Sr5MoV4O15 (C2/m)

The starting structure is that of Sr5MoFe4O15 (C2/m), with Fe replaced by V.

VASP relaxed the atoms and the lattice in PBE+U, with PBE PAW potentials (O, V_pv, Sr_sv, Mo_pv), a 520 eV cutoff, Gaussian smearing of 0.05 eV, U = 3.25 eV on V d, U = 4.38 eV on Mo d and 4×4×4 k-points along the computed cell's own vectors. r2SCAN was run once at that geometry, with no U, from the same starting spins. The spins are collinear and spin–orbit coupling is left out, so no moment has an orbital part. An atom's moment is the part within a sphere round it, so the atoms' moments needn't add up to the cell's. In a test, such moments on V to Ni lay typically 0.2 to 0.4 μB from measured ordered moments. In a test, a search of spin orders like the one below ended with antiparallel spins for three in four known antiferromagnets, and with parallel ones for seven in eight ferromagnets.

Computing times, on virtual CPUs of a shared Intel Xeon server
Method | k-points | Work | Runs | Total CPU time
PBE+U (VASP) | 4×4×4 | 1 cell of 25 atoms, relaxed | 7 | 9 h
r2SCAN (VASP) | 4×4×4 | 1 cell of 25 atoms, fixed geometry | 1 | 2.2 h
A total includes any relaxation, mostly from another method's geometry, and further runs for band edges, spin states, other properties or references, whose cells and meshes can differ.

A machine-learned potential finds that the relaxed structure, once disturbed, distorts and gains about 6 meV per atom or more. The PBE+U formation energy is against the pure elements, each relaxed by the same method but with no U on V or Mo. It includes the fitted corrections of Wang et al. (2021) that the Materials Project uses: −0.687 eV for each O, −1.700 eV for each V and −3.202 eV for each Mo. In a test on known compounds, such values lay typically 0.05 eV per atom from measured enthalpies, and over 0.18 in one case of ten. It doesn't show whether the crystal is stable against other compounds.

Net spin moment of the 25-atom cell: PBE+U gives 6.00 μB, r2SCAN gives 6.00 μB
Formation energy: PBE+U gives −2.867 eV/atom
Volume: PBE+U gives 12.40 Å³ per atom

In PBE+U the state given has parallel spins, and a gap at the computed k-points. Its spins started with sizes of 3 μB on V and 1 μB on Mo. The crystal was first relaxed from a start with parallel spins, and two other patterns of signs were then tried at that geometry. The first state is the one given. The nearest other had antiparallel spins that don't cancel, with a net moment of 4.00 μB for this cell, and lay 16 meV per atom of V above it. An order that wasn't tried may lie lower. The relaxation kept the symmetry of the atoms and their starting spins. Any distortions of under 0.02 Å were then averaged out.

The crystal is monoclinic, C2/m (No. 12), with a = 16.720 Å, b = 5.610 Å, c = 6.853 Å, β = 105.3°. These and the sites are of the conventional cell, and the computed one has 25 atoms.

Element | Site | Position | Spin moment in PBE+U (μB) | Spin moment in r2SCAN (μB)
O | 2b | 0, 1/2, 0 | −0.04 | −0.05
O | 4f | 1/4, 1/4, 1/2 | 0.00 | −0.01
O | 4i | 0.0985, 0, 0.4112 | −0.02 | −0.02
O | 4i | 0.3084, 0, 0.2026 | −0.04 | −0.02
O | 8j | 0.1490, 0.2515, 0.0998 | −0.01 | −0.02
O | 8j | 0.0456, 0.2437, 0.6979 | 0.00 | 0.01
V | 4i | 0.3977, 0, 0.0915 | 1.11 | 1.18
V | 4i | 0.2009, 0, 0.2997 | 1.73 | 1.56
Sr | 2a | 0, 0, 0 | 0.00 | 0.00
Sr | 4i | 0.3939, 0, 0.6009 | 0.00 | 0.00
Sr | 4i | 0.7962, 0, 0.1991 | 0.00 | 0.00
Mo | 2c | 0, 0, 1/2 | 0.16 | 0.27